Relaxed structures: MgMo4Ir5

One point defect at a time was put into MgMo4Ir5: Mg vacancy; Mo vacancy (site 2 of 2); Ir vacancy (site 3 of 3). The perfect cell has 40 atoms. Its lattice was held, and the atoms relaxed.

A neutral Mg vacancy in MgMo4Ir5 (P4/mmm), 40-atom cell, relaxed in r2SCAN:
{"group": "I4/mmm", "cell": {"a": 5.573, "c": 38.102}, "sites": [["Ir", "8f", 0.25, 0.25, 0.25], ["Ir", "16m", 0.2466, 0.2466, 0.05], ["Ir", "16m", 0.2496, 0.2496, 0.3512], ["Mg", "2b", 0, 0, 0.5], ["Mg", "4c", 0, 0.5, 0], ["Mo", "4e", 0, 0, 0.0981], ["Mo", "4e", 0, 0, 0.1988], ["Mo", "4e", 0, 0, 0.3007], ["Mo", "4e", 0, 0, 0.4048], ["Mo", "8g", 0, 0.5, 0.0976], ["Mo", "8g", 0, 0.5, 0.1992]]}

A neutral Mg vacancy in MgMo4Ir5 (P4/mmm), 40-atom cell, relaxed in PBEsol:
{"group": "I4/mmm", "cell": {"a": 5.539, "c": 38.095}, "sites": [["Ir", "8f", 0.25, 0.25, 0.25], ["Ir", "16m", 0.247, 0.247, 0.0507], ["Ir", "16m", 0.2497, 0.2497, 0.3508], ["Mg", "2b", 0, 0, 0.5], ["Mg", "4c", 0, 0.5, 0], ["Mo", "4e", 0, 0, 0.0986], ["Mo", "4e", 0, 0, 0.1991], ["Mo", "4e", 0, 0, 0.3006], ["Mo", "4e", 0, 0, 0.4038], ["Mo", "8g", 0, 0.5, 0.0981], ["Mo", "8g", 0, 0.5, 0.1994]]}

A neutral Mo vacancy (site 2 of 2) in MgMo4Ir5 (P4/mmm), 40-atom cell, relaxed in r2SCAN:
{"group": "I4mm", "cell": {"a": 5.573, "c": 38.102}, "sites": [["Ir", "8c", 0.2443, 0.2443, 0.1512], ["Ir", "8c", 0.2452, 0.2452, 0.2481], ["Ir", "8c", 0.2486, 0.2486, 0.5523], ["Ir", "8c", 0.2494, 0.2494, 0.8494], ["Ir", "8c", 0.2496, 0.2496, 0.9488], ["Mg", "2a", 0, 0, 0.001], ["Mg", "2a", 0, 0, 0.5001], ["Mg", "4b", 0, 0.5, 0.0004], ["Mo", "2a", 0, 0, 0.0988], ["Mo", "2a", 0, 0, 0.2998], ["Mo", "2a", 0, 0, 0.4011], ["Mo", "2a", 0, 0, 0.6025], ["Mo", "2a", 0, 0, 0.6994], ["Mo", "2a", 0, 0, 0.7968], ["Mo", "2a", 0, 0, 0.901], ["Mo", "4b", 0, 0.5, 0.0984], ["Mo", "4b", 0, 0.5, 0.1996], ["Mo", "4b", 0, 0.5, 0.3001], ["Mo", "4b", 0, 0.5, 0.4017]]}

A neutral Mo vacancy (site 2 of 2) in MgMo4Ir5 (P4/mmm), 40-atom cell, relaxed in PBEsol:
{"group": "I4mm", "cell": {"a": 5.539, "c": 38.095}, "sites": [["Ir", "8c", 0.2446, 0.2446, 0.1515], ["Ir", "8c", 0.2454, 0.2454, 0.2482], ["Ir", "8c", 0.2486, 0.2486, 0.5529], ["Ir", "8c", 0.2494, 0.2494, 0.8491], ["Ir", "8c", 0.2495, 0.2495, 0.9482], ["Mg", "2a", 0, 0, 0.001], ["Mg", "2a", 0, 0, 0.5001], ["Mg", "4b", 0, 0.5, 0.0004], ["Mo", "2a", 0, 0, 0.0993], ["Mo", "2a", 0, 0, 0.2996], ["Mo", "2a", 0, 0, 0.4007], ["Mo", "2a", 0, 0, 0.6027], ["Mo", "2a", 0, 0, 0.6996], ["Mo", "2a", 0, 0, 0.7968], ["Mo", "2a", 0, 0, 0.9004], ["Mo", "4b", 0, 0.5, 0.099], ["Mo", "4b", 0, 0.5, 0.1997], ["Mo", "4b", 0, 0.5, 0.2999], ["Mo", "4b", 0, 0.5, 0.4011]]}

A neutral Ir vacancy (site 3 of 3) in MgMo4Ir5 (P4/mmm), 40-atom cell, relaxed in r2SCAN:
{"group": "I4mm", "cell": {"a": 5.573, "c": 38.102}, "sites": [["Ir", "2a", 0, 0, 0.1003], ["Ir", "2a", 0, 0, 0.1995], ["Ir", "2a", 0, 0, 0.3019], ["Ir", "2a", 0, 0, 0.4991], ["Ir", "2a", 0, 0, 0.6001], ["Ir", "2a", 0, 0, 0.6992], ["Ir", "2a", 0, 0, 0.8027], ["Ir", "2a", 0, 0, 0.8993], ["Ir", "2a", 0, 0, 0.9973], ["Ir", "4b", 0, 0.5, 0.1004], ["Ir", "4b", 0, 0.5, 0.1994], ["Ir", "4b", 0, 0.5, 0.3016], ["Ir", "4b", 0, 0.5, 0.3992], ["Ir", "4b", 0, 0.5, 0.4995], ["Mg", "8c", 0.2498, 0.2498, 0.7507], ["Mo", "8c", 0.2492, 0.2492, 0.4485], ["Mo", "8c", 0.2494, 0.2494, 0.3487], ["Mo", "8c", 0.2498, 0.2498, 0.5502], ["Mo", "8c", 0.25, 0.25, 0.1521]]}

A neutral Ir vacancy (site 3 of 3) in MgMo4Ir5 (P4/mmm), 40-atom cell, relaxed in PBEsol:
{"group": "I4mm", "cell": {"a": 5.539, "c": 38.095}, "sites": [["Ir", "2a", 0, 0, 0.1], ["Ir", "2a", 0, 0, 0.1988], ["Ir", "2a", 0, 0, 0.3025], ["Ir", "2a", 0, 0, 0.4992], ["Ir", "2a", 0, 0, 0.5998], ["Ir", "2a", 0, 0, 0.6986], ["Ir", "2a", 0, 0, 0.8033], ["Ir", "2a", 0, 0, 0.8997], ["Ir", "2a", 0, 0, 0.9975], ["Ir", "4b", 0, 0.5, 0.1], ["Ir", "4b", 0, 0.5, 0.1988], ["Ir", "4b", 0, 0.5, 0.3022], ["Ir", "4b", 0, 0.5, 0.3995], ["Ir", "4b", 0, 0.5, 0.4994], ["Mg", "8c", 0.2499, 0.2499, 0.7507], ["Mo", "8c", 0.2496, 0.2496, 0.4487], ["Mo", "8c", 0.2497, 0.2497, 0.3493], ["Mo", "8c", 0.2498, 0.2498, 0.6515], ["Mo", "8c", 0.2499, 0.2499, 0.55]]}
